Relaxed structures: ScGaAlN3

In ScGaAlN3, one Sc atom in 4 was replaced by Ti, Hf or Pb. All runs used one cell of 24 atoms, in which the atoms and the lattice relaxed.

Ti substituting for Sc in ScGaAlN3 (P3m1), 1 in 4, spin-polarized, relaxed in r2SCAN (VASP):
{"group": "P3m1", "cell": {"a": 6.009, "c": 7.345}, "sites": [["Al", "1b", "1/3", "2/3", 0.0055], ["Al", "3d", 0.333, 0.1665, 0.0032], ["Ga", "1c", "2/3", "1/3", 0.3261], ["Ga", "3d", 0.1663, 0.3326, 0.3286], ["N", "1a", 0, 0, 0.1587], ["N", "1b", "1/3", "2/3", 0.4871], ["N", "1c", "2/3", "1/3", 0.8517], ["N", "3d", 0.1635, 0.3269, 0.8498], ["N", "3d", 0.3257, 0.1628, 0.4913], ["N", "3d", 0.5002, 0.0005, 0.1582], ["Sc", "3d", 0.5001, 0.0003, 0.6685], ["Ti", "1a", 0, 0, 0.6721]]}

Ti substituting for Sc in ScGaAlN3 (P3m1), 1 in 4, spin-polarized, relaxed in PBEsol (VASP) (doubtful):
{"group": "P3m1", "cell": {"a": 5.995, "c": 7.322}, "sites": [["Al", "1b", "1/3", "2/3", 0.0045], ["Al", "3d", 0.3336, 0.1668, 0.0025], ["Ga", "1c", "2/3", "1/3", 0.3272], ["Ga", "3d", 0.1664, 0.3328, 0.3295], ["N", "1a", 0, 0, 0.1589], ["N", "1b", "1/3", "2/3", 0.4874], ["N", "1c", "2/3", "1/3", 0.8508], ["N", "3d", 0.163, 0.326, 0.8482], ["N", "3d", 0.3246, 0.1623, 0.4928], ["N", "3d", 0.5003, 0.0006, 0.1582], ["Sc", "3d", 0.5002, 0.0004, 0.6682], ["Ti", "1a", 0, 0, 0.6729]]}

Hf substituting for Sc in ScGaAlN3 (P3m1), 1 in 4, relaxed in r2SCAN (VASP):
{"group": "P3m1", "cell": {"a": 6.043, "c": 7.395}, "sites": [["Al", "1b", "1/3", "2/3", 0.0036], ["Al", "3d", 0.3365, 0.1682, 0.0056], ["Ga", "1c", "2/3", "1/3", 0.3287], ["Ga", "3d", 0.1678, 0.3355, 0.3261], ["Hf", "1a", 0, 0, 0.6707], ["N", "1a", 0, 0, 0.1591], ["N", "1b", "1/3", "2/3", 0.4851], ["N", "1c", "2/3", "1/3", 0.854], ["N", "3d", 0.1654, 0.3308, 0.8525], ["N", "3d", 0.3304, 0.1652, 0.4883], ["N", "3d", 0.5002, 0.0003, 0.1581], ["Sc", "3d", 0.5001, 0.0002, 0.6689]]}

Hf substituting for Sc in ScGaAlN3 (P3m1), 1 in 4, relaxed in PBEsol (VASP):
{"group": "P3m1", "cell": {"a": 6.034, "c": 7.374}, "sites": [["Al", "1b", "1/3", "2/3", 0.003], ["Al", "3d", 0.3364, 0.1682, 0.0049], ["Ga", "1c", "2/3", "1/3", 0.3295], ["Ga", "3d", 0.1678, 0.3357, 0.327], ["Hf", "1a", 0, 0, 0.6704], ["N", "1a", 0, 0, 0.1591], ["N", "1b", "1/3", "2/3", 0.4866], ["N", "1c", "2/3", "1/3", 0.8523], ["N", "3d", 0.1656, 0.3313, 0.8513], ["N", "3d", 0.3309, 0.1655, 0.4893], ["N", "3d", 0.5002, 0.0003, 0.1583], ["Sc", "3d", 0.5001, 0.0002, 0.6689]]}

Pb substituting for Sc in ScGaAlN3 (P3m1), 1 in 4, relaxed in r2SCAN (VASP):
{"group": "P3m1", "cell": {"a": 6.099, "c": 7.513}, "sites": [["Al", "1b", "1/3", "2/3", 0.0089], ["Al", "3d", 0.3336, 0.1668, 0.0082], ["Ga", "1c", "2/3", "1/3", 0.321], ["Ga", "3d", 0.1674, 0.3348, 0.3252], ["N", "1a", 0, 0, 0.1568], ["N", "1b", "1/3", "2/3", 0.4938], ["N", "1c", "2/3", "1/3", 0.8496], ["N", "3d", 0.0012, 0.5006, 0.1585], ["N", "3d", 0.1731, 0.3462, 0.862], ["N", "3d", 0.3473, 0.1736, 0.4767], ["Pb", "1a", 0, 0, 0.6681], ["Sc", "3d", 0.0003, 0.5001, 0.67]]}

Pb substituting for Sc in ScGaAlN3 (P3m1), 1 in 4, relaxed in PBEsol (VASP):
{"group": "P3m1", "cell": {"a": 6.089, "c": 7.492}, "sites": [["Al", "1b", "1/3", "2/3", 0.0091], ["Al", "3d", 0.3337, 0.1669, 0.0074], ["Ga", "1c", "2/3", "1/3", 0.3209], ["Ga", "3d", 0.1673, 0.3347, 0.3262], ["N", "1a", 0, 0, 0.1569], ["N", "1b", "1/3", "2/3", 0.4951], ["N", "1c", "2/3", "1/3", 0.8485], ["N", "3d", 0.0014, 0.5007, 0.1586], ["N", "3d", 0.1731, 0.3462, 0.8607], ["N", "3d", 0.3477, 0.1739, 0.4777], ["Pb", "1a", 0, 0, 0.6679], ["Sc", "3d", 0.0003, 0.5001, 0.67]]}
